Relaxed structures: U3Si2C2

In U3Si2C2, every U atom was replaced by Y, La or Ce. Each began in the structure of U3Si2C2, and the atoms and the lattice relaxed within its symmetry.

U3Si2C2 (I4/mmm), spin-polarized, relaxed in PBEsol (our DFT code):
{"group": "I4/mmm", "cell": {"a": 3.606, "c": 16.519}, "sites": [["C", "4e", 0, 0, 0.3039], ["Si", "4e", 0, 0, 0.4177], ["U", "2a", 0, 0, 0], ["U", "4e", 0, 0, 0.1711]]}

U3Si2C2 (I4/mmm), spin-polarized, relaxed in LDA (our DFT code):
{"group": "I4/mmm", "cell": {"a": 3.589, "c": 16.23}, "sites": [["C", "4e", 0, 0, 0.3037], ["Si", "4e", 0, 0, 0.4183], ["U", "2a", 0, 0, 0], ["U", "4e", 0, 0, 0.1694]]}

U3Si2C2 (I4/mmm), spin-polarized, relaxed in mBEEF (VASP) (doubtful):
{"group": "I4/mmm", "cell": {"a": 3.638, "c": 16.277}, "sites": [["C", "4e", 0, 0, 0.3039], ["Si", "4e", 0, 0, 0.4175], ["U", "2a", 0, 0, 0], ["U", "4e", 0, 0, 0.1697]]}

U3Si2C2 (I4/mmm), spin-polarized, relaxed in r2SCAN (our DFT code) (doubtful):
{"group": "I4/mmm", "cell": {"a": 3.651, "c": 17.313}, "sites": [["C", "4e", 0, 0, 0.304], ["Si", "4e", 0, 0, 0.4127], ["U", "2a", 0, 0, 0], ["U", "4e", 0, 0, 0.1759]]}

U3Si2C2 (I4/mmm), spin-polarized, relaxed in HSE06 (our DFT code) (doubtful):
{"group": "I4/mmm", "cell": {"a": 3.593, "c": 18.075}, "sites": [["C", "4e", 0, 0, 0.3053], ["Si", "4e", 0, 0, 0.4106], ["U", "2a", 0, 0, 0], ["U", "4e", 0, 0, 0.1809]]}

U3Si2C2 (I4/mmm), spin-polarized, relaxed in HISS (our DFT code) (doubtful):
{"group": "I4/mmm", "cell": {"a": 3.606, "c": 19.37}, "sites": [["C", "4e", 0, 0, 0.3083], ["Si", "4e", 0, 0, 0.4052], ["U", "2a", 0, 0, 0], ["U", "4e", 0, 0, 0.1833]]}

Y3Si2C2 (I4/mmm), relaxed in LDA (our DFT code):
{"group": "I4/mmm", "cell": {"a": 3.513, "c": 19.247}, "sites": [["C", "4e", 0, 0, 0.3116], ["Si", "4e", 0, 0, 0.4056], ["Y", "2a", 0, 0, 0], ["Y", "4e", 0, 0, 0.1877]]}

Y3Si2C2 (I4/mmm), relaxed in r2SCAN (our DFT code):
{"group": "I4/mmm", "cell": {"a": 3.588, "c": 19.558}, "sites": [["C", "4e", 0, 0, 0.312], ["Si", "4e", 0, 0, 0.405], ["Y", "2a", 0, 0, 0], ["Y", "4e", 0, 0, 0.188]]}

Y3Si2C2 (I4/mmm), relaxed in HSE06 (our DFT code):
{"group": "I4/mmm", "cell": {"a": 3.572, "c": 19.557}, "sites": [["C", "4e", 0, 0, 0.3123], ["Si", "4e", 0, 0, 0.4049], ["Y", "2a", 0, 0, 0], ["Y", "4e", 0, 0, 0.1884]]}

Y3Si2C2 (I4/mmm), relaxed in HISS (our DFT code):
{"group": "I4/mmm", "cell": {"a": 3.571, "c": 19.541}, "sites": [["C", "4e", 0, 0, 0.3127], ["Si", "4e", 0, 0, 0.4046], ["Y", "2a", 0, 0, 0], ["Y", "4e", 0, 0, 0.1886]]}

La3Si2C2 (I4/mmm), relaxed in LDA (our DFT code):
{"group": "I4/mmm", "cell": {"a": 3.797, "c": 19.678}, "sites": [["C", "4e", 0, 0, 0.3119], ["La", "2a", 0, 0, 0], ["La", "4e", 0, 0, 0.1835], ["Si", "4e", 0, 0, 0.4042]]}

La3Si2C2 (I4/mmm), relaxed in mBEEF (VASP):
{"group": "I4/mmm", "cell": {"a": 3.866, "c": 19.955}, "sites": [["C", "4e", 0, 0, 0.312], ["La", "2a", 0, 0, 0], ["La", "4e", 0, 0, 0.1844], ["Si", "4e", 0, 0, 0.4027]]}

La3Si2C2 (I4/mmm), relaxed in HSE06 (our DFT code):
{"group": "I4/mmm", "cell": {"a": 3.859, "c": 20.18}, "sites": [["C", "4e", 0, 0, 0.3124], ["La", "2a", 0, 0, 0], ["La", "4e", 0, 0, 0.1849], ["Si", "4e", 0, 0, 0.4022]]}

La3Si2C2 (I4/mmm), relaxed in HISS (our DFT code):
{"group": "I4/mmm", "cell": {"a": 3.865, "c": 20.19}, "sites": [["C", "4e", 0, 0, 0.3127], ["La", "2a", 0, 0, 0], ["La", "4e", 0, 0, 0.1851], ["Si", "4e", 0, 0, 0.4015]]}

Y3Si2C2 (I4/mmm), held on the lattice of U3Si2C2, relaxed in PBEsol (our DFT code):
{"group": "I4/mmm", "cell": {"a": 3.606, "c": 16.519}, "sites": [["C", "4e", 0, 0, 0.3127], ["Si", "4e", 0, 0, 0.4212], ["Y", "2a", 0, 0, 0], ["Y", "4e", 0, 0, 0.18]]}

Y3Si2C2 (I4/mmm), held on the lattice of U3Si2C2, relaxed in LDA (our DFT code):
{"group": "I4/mmm", "cell": {"a": 3.589, "c": 16.23}, "sites": [["C", "4e", 0, 0, 0.3127], ["Si", "4e", 0, 0, 0.4223], ["Y", "2a", 0, 0, 0], ["Y", "4e", 0, 0, 0.1792]]}

Y3Si2C2 (I4/mmm), held on the lattice of U3Si2C2, relaxed in r2SCAN (our DFT code):
{"group": "I4/mmm", "cell": {"a": 3.651, "c": 17.313}, "sites": [["C", "4e", 0, 0, 0.3124], ["Si", "4e", 0, 0, 0.4158], ["Y", "2a", 0, 0, 0], ["Y", "4e", 0, 0, 0.1826]]}

Y3Si2C2 (I4/mmm), held on the lattice of U3Si2C2, relaxed in HSE06 (our DFT code) (doubtful: it relaxed to a cell whose proportions differ from the given one's by over 8%):
{"group": "I4/mmm", "cell": {"a": 3.593, "c": 18.071}, "sites": [["C", "4e", 0, 0, 0.3118], ["Si", "4e", 0, 0, 0.4103], ["Y", "2a", 0, 0, 0], ["Y", "4e", 0, 0, 0.185]]}

Y3Si2C2 (I4/mmm), held on the lattice of U3Si2C2, relaxed in HISS (our DFT code) (doubtful: it relaxed to a cell whose proportions differ from the given one's by over 8%):
{"group": "I4/mmm", "cell": {"a": 3.589, "c": 18.377}, "sites": [["C", "4e", 0, 0, 0.3121], ["Si", "4e", 0, 0, 0.4084], ["Y", "2a", 0, 0, 0], ["Y", "4e", 0, 0, 0.1861]]}
